GaAlB2N4 (Pm)

The starting structure is that of AlN (P6_3mc), with 1/2 of the Al replaced by B and 1/4 of the Al replaced by Ga in one ordered arrangement.

We optimised the atoms and lattice with plane-wave PBE in VASP, keeping the symmetry. We then ran the hybrid PBE0 (VASP) on the result. For comparison we relaxed it with the machine-learned potential PET-OMat-S.

Computing times, on virtual CPUs of a shared server
Method | k-points | One run
PBE (VASP) | 6×10×6 | 69 s on 1 CPU
r2SCAN (VASP) | 6×10×6 | 3.6 min on 1 CPU
PBE0 (VASP) | 3×5×3 | 4.9 min on 1 CPU
PET-OMat-S | n/a | under 1 s on 1 CPU
One run is the wall time to compute the 8-atom cell from scratch, at fixed geometry with those k-points, plus any analysis of its bands, orbitals and charges, which differs between methods.

Property | Method and value
Band gap (eV) | PBE gives 3.83, PBE0 gives 5.90
Formation energy (eV/atom) | PBE gives −0.673, PET-OMat-S gives −0.722
Volume per atom (Å³) | PBE gives 8.56, PET-OMat-S gives 8.58
Mean static permittivity | PBE gives 10.9
Bulk modulus (GPa) | PBE gives 235, PET-OMat-S gives 234

In PBE the gap is indirect; the valence edge is mainly N p.

At 0 K, PBE finds no imaginary vibration at the zone centre.

{"space_group": "Pm (No. 6)", "abc_angstrom": [4.758, 2.886, 4.989], "angles": [90, 90.07, 90], "sites": [["B", "1b", 0.4817, 0.5, 0.8337], ["B", "1a", 0.4834, 0, 0.3332], ["N", "1b", 0.1647, 0.5, 0.8397], ["N", "1b", 0.6015, 0.5, 0.1672], ["N", "1a", 0.1634, 0, 0.3269], ["N", "1a", 0.5881, 0, 0.6658], ["Al", "1b", 0.0033, 0.5, 0.1676], ["Ga", "1a", 0.9939, 0, 0.666]]}